Relaxed structures: Mg3Y3Ir2Zn

In Mg3Y3Ir2Zn, one Y atom in 9 was replaced by Zr, La or Ta. All runs used one cell of 27 atoms, in which the atoms and the lattice relaxed.

Mg3Y3Ir2Zn (P31m), relaxed in r2SCAN (our DFT code):
{"group": "P31m", "cell": {"a": 7.339, "c": 4.045}, "sites": [["Ir", "2b", "1/3", "2/3", 0.5005], ["Mg", "3c", 0, 0.2492, 0.4999], ["Y", "3c", 0, 0.5796, 0.9999], ["Zn", "1a", 0, 0, 0.9997]]}

Mg3Y3Ir2Zn (P31m), relaxed in PBEsol (our DFT code):
{"group": "P31m", "cell": {"a": 7.307, "c": 3.98}, "sites": [["Ir", "2b", "1/3", "2/3", 0.5004], ["Mg", "3c", 0, 0.2504, 0.4999], ["Y", "3c", 0, 0.5804, 0.9999], ["Zn", "1a", 0, 0, 0.9999]]}

Mg3Y3Ir2Zn (P31m), relaxed in BEEF-vdW (VASP):
{"group": "P31m", "cell": {"a": 7.409, "c": 4.05}, "sites": [["Ir", "2b", "1/3", "2/3", 0.4995], ["Mg", "3c", 0, 0.2507, 0.5002], ["Y", "3c", 0, 0.5807, 0.0001], ["Zn", "1a", 0, 0, 0.0001]]}

Mg3Y3Ir2Zn (P31m), relaxed in HSE06 (our DFT code):
{"group": "P31m", "cell": {"a": 7.349, "c": 4.051}, "sites": [["Ir", "2b", "1/3", "2/3", 0.5006], ["Mg", "3c", 0, 0.2514, 0.4999], ["Y", "3c", 0, 0.5791, 0.9999], ["Zn", "1a", 0, 0, 0.9995]]}

Zr substituting for Y in Mg3Y3Ir2Zn (P31m), 1 in 9, relaxed in r2SCAN (our DFT code):
27
Lattice="-3.6993 6.4075 3.9905 -3.6207 -6.3595 3.9862 7.3178 -0.0441 3.9862" pbc="T T T"
Mg -0.926 1.604 1.931
Mg -0.911 -1.598 2.02
Mg 1.839 -0.01 2.02
Y -2.086 -3.71 4.003
Y 1.552 -2.688 4.024
Y -3.077 0.026 3.976
Zn -0.011 0.019 3.979
Y 4.256 -0.049 4.003
Y 1.517 2.678 3.976
Y -2.137 3.701 3.96
Zn -3.666 6.35 4.004
Ir -3.737 -2.109 5.862
Ir 3.695 2.182 5.862
Mg 2.782 -4.818 6.037
Mg -0.907 -1.579 5.985
Mg 1.821 -0.004 5.985
Mg -0.924 1.6 5.99
Ir -3.678 2.148 5.985
Ir -0.021 4.26 5.985
Ir 0.095 -4.195 6.093
Ir 3.586 -2.18 6.093
Zr 1.54 -2.668 7.97
Y -3.093 0.022 7.972
Zn 0.011 -0.019 7.967
Y 1.528 2.689 7.972
Mg -0.887 -1.582 9.939
Mg 1.813 -0.023 9.939

Zr substituting for Y in Mg3Y3Ir2Zn (P31m), 1 in 9, relaxed in PBEsol (our DFT code):
27
Lattice="-3.686 6.3844 3.9167 -3.6146 -6.3405 3.9123 7.2984 -0.0399 3.9123" pbc="T T T"
Mg -0.929 1.61 1.892
Mg -0.916 -1.605 1.985
Mg 1.847 -0.009 1.985
Y -2.081 -3.711 3.931
Y 4.254 -0.053 3.931
Y -3.059 0.036 3.9
Zn -0.013 0.023 3.904
Y 1.498 2.667 3.9
Y -2.134 3.696 3.885
Zn -3.654 6.329 3.932
Y 1.544 -2.674 3.954
Ir -3.721 -2.101 5.751
Ir 3.68 2.172 5.751
Mg 2.768 -4.794 5.925
Mg -0.914 -1.585 5.872
Mg 1.829 -0.001 5.872
Mg -0.927 1.606 5.882
Ir -3.666 2.142 5.875
Ir -0.022 4.246 5.875
Ir 0.085 -4.188 5.982
Ir 3.584 -2.168 5.982
Zr 1.532 -2.654 7.819
Y -3.076 0.021 7.826
Zn 0.012 -0.02 7.819
Y 1.52 2.674 7.826
Mg -0.894 -1.589 9.755
Mg 1.823 -0.02 9.755

Zr substituting for Y in Mg3Y3Ir2Zn (P31m), 1 in 9, relaxed in BEEF-vdW (VASP):
27
Lattice="-3.7325 6.4648 3.9901 -3.6642 -6.4233 3.9866 7.3949 -0.0384 3.9866" pbc="T T T"
Mg -0.941 1.63 1.929
Mg -0.927 -1.624 2.016
Mg 1.87 -0.009 2.016
Y -2.113 -3.756 4.004
Y 1.561 -2.705 4.026
Y -3.094 0.032 3.974
Zn -0.008 0.014 3.982
Y 4.309 -0.048 4.004
Y 1.519 2.696 3.974
Y -2.161 3.743 3.956
Zn -3.703 6.414 3.997
Ir -3.767 -2.129 5.87
Ir 3.727 2.197 5.87
Mg 2.8 -4.849 6.037
Mg -0.922 -1.608 5.991
Mg 1.854 -0.005 5.991
Mg -0.939 1.626 5.991
Ir -3.713 2.167 5.983
Ir -0.02 4.299 5.983
Ir 0.083 -4.243 6.089
Ir 3.633 -2.194 6.089
Zr 1.553 -2.69 7.971
Y -3.113 0.023 7.974
Zn 0.007 -0.013 7.972
Y 1.537 2.707 7.974
Mg -0.906 -1.613 9.938
Mg 1.85 -0.022 9.938

Zr substituting for Y in Mg3Y3Ir2Zn (P31m), 1 in 9, relaxed in HSE06 (our DFT code):
27
Lattice="-3.7163 6.4368 3.9917 -3.612 -6.372 3.9841 7.3243 -0.0579 3.9841" pbc="T T T"
Mg -0.941 1.63 1.931
Mg -0.924 -1.623 2.027
Mg 1.868 -0.011 2.027
Y -2.074 -3.723 4.009
Y 1.561 -2.704 4.026
Y 4.261 -0.065 4.009
Y -3.09 0.023 3.977
Zn -0.014 0.024 3.974
Y 1.525 2.688 3.977
Y -2.146 3.716 3.956
Zn -3.68 6.374 4.019
Ir -3.753 -2.103 5.846
Ir 3.698 2.198 5.846
Mg 2.788 -4.829 6.039
Mg -0.917 -1.599 5.977
Mg 1.843 -0.005 5.977
Mg -0.94 1.628 5.984
Ir -3.691 2.166 5.986
Ir -0.031 4.279 5.986
Ir 0.116 -4.202 6.105
Ir 3.581 -2.202 6.105
Zr 1.543 -2.673 7.968
Y -3.104 0.024 7.962
Zn 0.008 -0.013 7.954
Y 1.531 2.7 7.962
Mg -0.894 -1.592 9.935
Mg 1.825 -0.022 9.935

La substituting for Y in Mg3Y3Ir2Zn (P31m), 1 in 9, relaxed in r2SCAN (our DFT code):
27
Lattice="-3.6849 6.3824 4.0578 -3.6828 -6.3809 4.0573 7.3675 -0.001 4.0573" pbc="T T T"
Mg -0.916 -1.589 2.026
Mg 1.834 -0.001 2.026
Mg -0.903 1.565 2.082
Y 1.555 -2.693 4.043
Y -2.118 -3.702 4.053
Y -3.092 0.021 4.062
Zn 0.011 -0.02 4.073
Y 4.265 -0.017 4.053
Y 1.528 2.688 4.062
Y -2.144 3.713 4.074
Ir -0.02 -4.267 6.058
Ir -3.678 -2.123 6.112
Ir 3.705 -2.117 6.058
Mg -0.938 -1.59 6.075
Mg -5.528 0.024 6.101
Mg 1.846 0.017 6.075
Mg -0.92 1.593 6.083
Ir -3.679 2.14 6.084
Ir 3.678 2.124 6.112
Ir -0.014 4.257 6.084
Mg 2.743 4.799 6.101
Zn 3.666 -6.349 8.114
La 1.575 -2.728 8.115
Y -3.095 0 8.116
Zn -0.01 0.017 8.099
Y 1.548 2.68 8.116
Mg -0.904 1.566 10.096

La substituting for Y in Mg3Y3Ir2Zn (P31m), 1 in 9, relaxed in PBEsol (our DFT code):
27
Lattice="-3.6679 6.3531 3.9932 -3.663 -6.3497 3.9924 7.3305 -0.0026 3.9924" pbc="T T T"
Mg -0.916 -1.589 1.995
Mg 1.835 -0.001 1.995
Mg -0.904 1.566 2.046
Y -2.113 -3.69 3.989
Y 1.544 -2.675 3.98
Y -3.073 0.018 3.997
Zn 0.011 -0.018 4.008
Y 4.252 -0.015 3.989
Y 1.521 2.67 3.997
Y -2.135 3.699 4.008
Ir -0.013 -4.244 5.966
Ir -3.664 -2.114 6.012
Ir 3.682 -2.11 5.966
Mg -0.937 -1.591 5.98
Mg -5.494 0.023 6.001
Mg 1.846 0.016 5.98
Mg -0.92 1.594 5.984
Ir -3.663 2.129 5.987
Ir 3.663 2.116 6.012
Ir -0.013 4.237 5.987
Mg 2.727 4.77 6.001
Zn 3.652 -6.325 7.985
La 1.562 -2.705 7.984
Y -3.075 0.001 7.985
Zn -0.01 0.018 7.967
Y 1.537 2.663 7.985
Mg -0.905 1.568 9.938

La substituting for Y in Mg3Y3Ir2Zn (P31m), 1 in 9, relaxed in BEEF-vdW (VASP):
27
Lattice="-3.7164 6.437 4.0677 -3.7221 -6.4401 4.0674 7.4384 0.0034 4.0674" pbc="T T T"
Mg -0.932 -1.613 2.029
Mg 1.863 0 2.029
Mg -0.917 1.588 2.089
Y -2.15 -3.741 4.062
Y 1.563 -2.707 4.052
Y -3.115 0.014 4.073
Zn 0.01 -0.017 4.08
Y 4.315 -0.009 4.062
Y 1.546 2.705 4.073
Y -2.166 3.751 4.084
Ir -0.022 -4.309 6.068
Ir -3.709 -2.146 6.133
Ir 3.743 -2.135 6.068
Mg -0.95 -1.615 6.088
Mg -5.57 0.022 6.119
Mg 1.874 0.016 6.088
Mg -0.934 1.617 6.096
Ir 3.713 2.14 6.133
Ir -3.714 2.156 6.099
Ir -0.01 4.295 6.099
Mg 2.766 4.835 6.119
Zn 3.699 -6.407 8.135
La 1.58 -2.736 8.14
Y -3.114 -0.002 8.134
Zn -0.009 0.016 8.121
Y 1.559 2.696 8.134
Mg -0.919 1.592 10.12

La substituting for Y in Mg3Y3Ir2Zn (P31m), 1 in 9, relaxed in HSE06 (our DFT code):
27
Lattice="-3.6892 6.39 4.0627 -3.6886 -6.3904 4.064 7.3786 -0.0008 4.064" pbc="T T T"
Mg -0.924 -1.605 2.028
Mg 1.852 -0.002 2.028
Mg -0.914 1.582 2.084
Y -2.122 -3.703 4.058
Y 1.559 -2.701 4.052
Y -3.098 0.022 4.067
Zn 0.012 -0.021 4.082
Y 4.268 -0.014 4.058
Y 1.53 2.694 4.067
Y -2.144 3.713 4.078
Ir -0.022 -4.277 6.063
Ir -3.68 -2.128 6.127
Ir 3.715 -2.119 6.063
Mg -0.945 -1.61 6.086
Mg -5.517 0.021 6.109
Mg 1.867 0.013 6.086
Mg -0.929 1.609 6.093
Ir -3.684 2.143 6.092
Ir 3.683 2.123 6.127
Ir -0.014 4.261 6.092
Mg 2.741 4.789 6.109
Zn 3.671 -6.358 8.126
La 1.576 -2.729 8.128
Y -3.102 -0.001 8.128
Zn -0.008 0.013 8.112
Y 1.551 2.686 8.128
Mg -0.914 1.583 10.112

Ta substituting for Y in Mg3Y3Ir2Zn (P31m), 1 in 9, relaxed in r2SCAN (our DFT code):
27
Lattice="-3.732 6.4641 3.9495 -3.5833 -6.3705 3.9366 7.3087 -0.082 3.9366" pbc="T T T"
Mg -0.944 1.636 1.836
Mg -0.92 -1.615 2.014
Mg 1.858 -0.011 2.014
Zn -0.024 0.042 3.914
Y -3.077 0.051 3.92
Y 1.494 2.69 3.92
Y -2.149 3.722 3.905
Y -2.022 -3.744 3.966
Y 1.562 -2.705 3.988
Y 4.253 -0.121 3.966
Zn -3.671 6.359 3.98
Ir -3.809 -2.11 5.679
Ir 3.732 2.244 5.679
Mg -0.907 -1.574 5.903
Mg 1.817 -0.001 5.903
Mg -0.93 1.61 5.933
Ir -3.685 2.177 5.923
Ir -0.043 4.28 5.923
Mg 2.804 -4.857 6.021
Ir 0.185 -4.141 6.135
Ir 3.494 -2.231 6.135
Ta 1.51 -2.616 7.882
Y -3.097 0.031 7.874
Zn 0.027 -0.046 7.87
Y 1.522 2.697 7.874
Mg -0.872 -1.585 9.812
Mg 1.809 -0.037 9.812

Ta substituting for Y in Mg3Y3Ir2Zn (P31m), 1 in 9, relaxed in PBEsol (our DFT code):
27
Lattice="-3.7209 6.4448 3.8603 -3.5957 -6.365 3.8482 7.3101 -0.0686 3.8482" pbc="T T T"
Mg -0.952 1.649 1.781
Mg -0.925 -1.631 1.976
Mg 1.875 -0.015 1.976
Y -3.061 0.075 3.824
Zn -0.031 0.053 3.818
Y 1.466 2.689 3.824
Y -2.147 3.719 3.809
Y -2.024 -3.76 3.881
Y 1.555 -2.694 3.914
Y 4.269 -0.127 3.881
Zn -3.659 6.338 3.893
Ir -3.79 -2.104 5.541
Ir 3.717 2.231 5.541
Mg -0.922 -1.583 5.765
Mg 1.832 0.007 5.765
Mg -0.936 1.622 5.808
Ir -3.675 2.17 5.791
Ir -0.042 4.267 5.791
Mg 2.789 -4.831 5.893
Ir 0.154 -4.151 6.001
Ir 3.518 -2.209 6.001
Ta 1.503 -2.604 7.698
Y -3.085 0.028 7.704
Zn 0.026 -0.045 7.697
Y 1.519 2.685 7.704
Mg -0.886 -1.602 9.591
Mg 1.831 -0.034 9.591

Ta substituting for Y in Mg3Y3Ir2Zn (P31m), 1 in 9, relaxed in BEEF-vdW (VASP):
27
Lattice="-3.7677 6.5258 3.9287 -3.6466 -6.4493 3.9179 7.4085 -0.0666 3.9179" pbc="T T T"
Mg -0.964 1.669 1.819
Mg -0.942 -1.655 2.006
Mg 1.904 -0.012 2.006
Zn -0.025 0.043 3.886
Y -3.098 0.068 3.892
Y 1.491 2.717 3.892
Y -2.176 3.769 3.876
Y -2.06 -3.805 3.952
Y 1.573 -2.725 3.978
Y 4.325 -0.119 3.952
Zn -3.706 6.419 3.961
Ir -3.841 -2.133 5.657
Ir 3.767 2.26 5.657
Mg -0.928 -1.607 5.879
Mg 1.855 0 5.879
Mg -0.949 1.643 5.902
Ir -3.726 2.194 5.89
Ir -0.037 4.324 5.89
Mg 2.823 -4.889 6
Ir 0.158 -4.206 6.099
Ir 3.563 -2.24 6.099
Ta 1.531 -2.651 7.846
Y -3.122 0.032 7.841
Zn 0.018 -0.031 7.836
Y 1.533 2.72 7.841
Mg -0.896 -1.625 9.761
Mg 1.855 -0.036 9.761

Ta substituting for Y in Mg3Y3Ir2Zn (P31m), 1 in 9, relaxed in HSE06 (our DFT code):
27
Lattice="-3.7791 6.5457 3.9054 -3.5885 -6.4252 3.8885 7.3586 -0.1049 3.8885" pbc="T T T"
Mg -0.984 1.704 1.79
Mg -0.949 -1.674 2.004
Mg 1.925 -0.015 2.004
Zn -0.036 0.062 3.831
Y -1.996 -3.802 3.933
Y 1.584 -2.744 3.944
Y 4.291 -0.173 3.933
Y -3.112 0.049 3.868
Y 1.513 2.72 3.868
Y -2.177 3.771 3.851
Zn -3.712 6.429 3.976
Ir -3.84 -2.11 5.591
Ir 3.747 2.271 5.591
Mg -0.922 -1.602 5.811
Mg 1.849 -0.002 5.811
Mg -0.956 1.656 5.852
Ir -3.719 2.212 5.855
Ir -0.056 4.326 5.855
Mg 2.825 -4.893 5.976
Ir 0.213 -4.167 6.087
Ir 3.502 -2.268 6.087
Ta 1.503 -2.604 7.797
Y -3.116 0.026 7.767
Zn 0.02 -0.035 7.771
Y 1.535 2.712 7.767
Mg -0.884 -1.612 9.704
Mg 1.838 -0.041 9.704
